Relaxed structures: CoPdB2

In CoPdB2, a fraction x of the Pd atoms was replaced by Fe. Every composition used one cell of 16 atoms with 4 of these sites, and the atoms and the lattice relaxed.

FeCo4Pd3B8 (P1), relaxed in HSE06:
16
Lattice="-3.9484 0.0342 -0.004 -0.0454 5.6622 -0.0034 -0.0062 0.0282 -6.1092" pbc="T T T"
B -2.527 0.16 -5.336
Co -0.541 0.918 -5.299
B -3.456 3.214 -5.289
Co -1.482 3.867 -5.304
Co -2.506 1.932 -3.897
B -0.493 2.624 -3.944
Co -3.48 4.738 -3.86
B -1.616 5.564 -3.899
B -3.481 3.055 -2.391
Pd -1.516 3.828 -2.351
B -2.498 0.097 -2.29
Pd -0.488 0.971 -2.316
Pd -2.449 1.883 -0.686
B -0.437 2.833 -0.683
Fe -3.487 4.705 -0.734
B -1.545 5.408 -0.654

FeCo2PdB4 (P-1), relaxed in HSE06:
{"group": "P-1", "cell": {"a": 3.97, "b": 5.289, "c": 6.203, "alpha": 89.78, "beta": 89.88, "gamma": 86.86}, "sites": [["B", "2i", 0.1062, 0.4801, 0.1352], ["B", "2i", 0.1164, 0.4502, 0.6147], ["B", "2i", 0.368, 0.9621, 0.1307], ["B", "2i", 0.3725, 0.9885, 0.6207], ["Co", "2i", 0.1249, 0.1708, 0.3757], ["Co", "2i", 0.3755, 0.688, 0.384], ["Fe", "2i", 0.128, 0.1734, 0.8733], ["Pd", "2i", 0.3833, 0.6804, 0.8657]]}
